Relaxed structures: Hf2CSn

Films of Hf2CSn with (11-20) faces were cut to different thicknesses. Each has the bulk's composition, and bare surfaces. Indices refer to the conventional cell of the ordered crystal (R3m). The in-plane lattice was held at the bulk's, and all atoms relaxed.

The (11-20) surface of Hf2CSn (R3m), 4.9 Å film, relaxed in r2SCAN:
12
Lattice="7.5334 -0.0094 0 -1.4531 5.5576 0 0 0 16.2869" pbc="T T F"
Hf 6.704 2.679 6.527
C 6.156 0.649 6.617
Hf 3.99 4.231 6.577
Sn 1.121 5.001 6.583
Hf 0.072 0.068 8.143
Hf 4.617 1.203 8.143
Sn 1.842 2.487 8.143
C 5.426 3.439 8.143
C 6.156 0.649 9.67
Hf 3.99 4.231 9.71
Sn 1.121 5.001 9.703
Hf 6.704 2.679 9.76

The (11-20) surface of Hf2CSn (R3m), 4.9 Å film, relaxed in PBEsol:
12
Lattice="7.5067 0.0019 0 -1.4397 5.5063 0 0 0 16.2869" pbc="T T F"
C 6.121 0.647 6.615
Hf 6.719 2.67 6.574
Hf 3.973 4.183 6.594
Sn 1.12 4.989 6.599
Hf 0.059 0.059 8.143
Hf 4.607 1.206 8.143
Sn 1.855 2.45 8.143
C 5.389 3.408 8.143
C 6.121 0.647 9.672
Hf 6.719 2.67 9.713
Hf 3.973 4.183 9.693
Sn 1.12 4.989 9.687

The (11-20) surface of Hf2CSn (R3m), 6.6 Å film, relaxed in r2SCAN:
16
Lattice="7.5334 -0.0094 0 -1.4531 5.5576 0 0 0 17.9304" pbc="T T F"
Hf 6.73 2.666 6.49
Hf 3.972 4.232 6.539
Sn 1.102 5.068 6.573
C 6.147 0.651 6.665
Sn 1.865 2.4 7.793
C 5.412 3.423 8.069
Hf 0.041 0.038 8.175
Hf 4.636 1.217 8.165
Hf -0.685 2.817 9.756
Hf 3.909 3.996 9.766
C 6.138 0.644 9.862
Sn 1.139 5.179 10.137
C 5.42 3.429 11.265
Hf 4.699 1.453 11.392
Sn 1.829 2.29 11.358
Hf 6.003 5.445 11.44

The (11-20) surface of Hf2CSn (R3m), 6.6 Å film, relaxed in PBEsol:
16
Lattice="7.5067 0.0019 0 -1.4397 5.5063 0 0 0 17.9304" pbc="T T F"
Hf 6.728 2.659 6.536
Hf 3.96 4.181 6.565
Sn 1.112 5.046 6.633
C 6.121 0.647 6.657
Sn 1.863 2.385 7.863
C 5.384 3.396 8.086
Hf 0.032 0.033 8.179
Hf 4.629 1.219 8.169
C 6.104 0.643 9.845
Hf -0.688 2.786 9.751
Hf 3.909 3.972 9.761
Sn 1.143 5.138 10.068
Sn 1.832 2.293 11.297
C 5.401 3.4 11.273
Hf 4.68 1.428 11.365
Hf 6.008 5.412 11.394

The (11-20) surface of Hf2CSn (R3m), 8.2 Å film, relaxed in r2SCAN:
20
Lattice="7.5334 -0.0094 0 -1.4531 5.5576 0 0 0 19.5738" pbc="T T F"
Sn 1.088 5.106 6.421
Hf 6.756 2.681 6.526
Hf 3.957 4.229 6.545
C 6.137 0.651 6.642
Sn 1.851 2.47 7.89
Hf 0.05 0.022 8.135
Hf 4.635 1.202 8.133
C 5.415 3.407 8.08
C 6.14 0.597 9.787
Hf 6.811 2.734 9.787
Hf 3.944 3.994 9.787
Sn 1.132 5.148 9.787
Hf 0.05 0.022 11.439
Hf 4.635 1.202 11.441
C 5.415 3.407 11.494
Sn 1.851 2.47 11.683
C 6.137 0.651 12.932
Hf 6.756 2.681 13.048
Hf 3.957 4.229 13.029
Sn 1.088 5.106 13.153

The (11-20) surface of Hf2CSn (R3m), 8.2 Å film, relaxed in PBEsol:
20
Lattice="7.5067 0.0019 0 -1.4397 5.5063 0 0 0 19.5738" pbc="T T F"
Sn 1.099 5.072 6.47
Hf 6.75 2.677 6.571
Hf 3.949 4.178 6.575
C 6.112 0.65 6.652
Sn 1.853 2.445 7.937
Hf 0.046 0.02 8.145
Hf 4.624 1.201 8.142
C 5.387 3.38 8.105
C 6.108 0.602 9.787
Hf 6.794 2.723 9.787
Hf 3.934 3.966 9.787
Sn 1.129 5.125 9.787
Hf 0.046 0.02 11.429
Hf 4.624 1.201 11.432
C 5.387 3.38 11.468
Sn 1.853 2.445 11.637
C 6.112 0.65 12.922
Hf 6.75 2.677 13.003
Hf 3.949 4.178 12.999
Sn 1.099 5.072 13.104

The (11-20) surface of Hf2CSn (R3m), 9.9 Å film, relaxed in r2SCAN:
24
Lattice="7.5334 -0.0094 0 -1.4531 5.5576 0 0 0 21.2173" pbc="T T F"
Hf 6.738 2.686 6.51
Hf 3.964 4.231 6.541
Sn 1.098 5.09 6.498
C 6.142 0.655 6.628
Sn 1.844 2.463 7.918
Hf 0.038 0.033 8.136
Hf 4.647 1.207 8.135
C 5.41 3.411 8.076
C 6.138 0.607 9.793
Hf 6.805 2.75 9.781
Hf 3.947 3.997 9.763
Sn 1.127 5.184 9.786
Sn 1.854 2.405 11.432
C 5.412 3.386 11.424
Hf 6.079 5.529 11.437
Hf 4.674 1.218 11.454
C 6.137 0.632 13.141
Hf -0.689 2.812 13.082
Hf 3.921 3.986 13.082
Sn 1.117 5.242 13.3
C 5.415 3.434 14.59
Hf 4.691 1.453 14.677
Sn 1.824 2.311 14.72
Hf 6.012 5.465 14.708

The (11-20) surface of Hf2CSn (R3m), 9.9 Å film, relaxed in PBEsol:
24
Lattice="7.5067 0.0019 0 -1.4397 5.5063 0 0 0 21.2173" pbc="T T F"
C 6.117 0.654 6.642
Hf 6.742 2.681 6.57
Hf 3.953 4.183 6.579
Sn 1.108 5.064 6.552
Sn 1.852 2.43 7.95
C 5.383 3.384 8.104
Hf 0.033 0.029 8.157
Hf 4.637 1.205 8.153
C 6.106 0.611 9.8
Hf 6.787 2.739 9.783
Hf 3.934 3.967 9.768
Sn 1.125 5.153 9.804
Hf 4.654 1.214 11.45
Sn 1.845 2.4 11.413
C 5.386 3.364 11.417
Hf 6.067 5.492 11.434
C 6.103 0.631 13.113
Hf -0.686 2.782 13.06
Hf 3.917 3.958 13.065
Sn 1.132 5.184 13.267
Hf 4.673 1.43 14.638
C 5.397 3.407 14.575
Hf 6.022 5.434 14.648
Sn 1.828 2.31 14.665
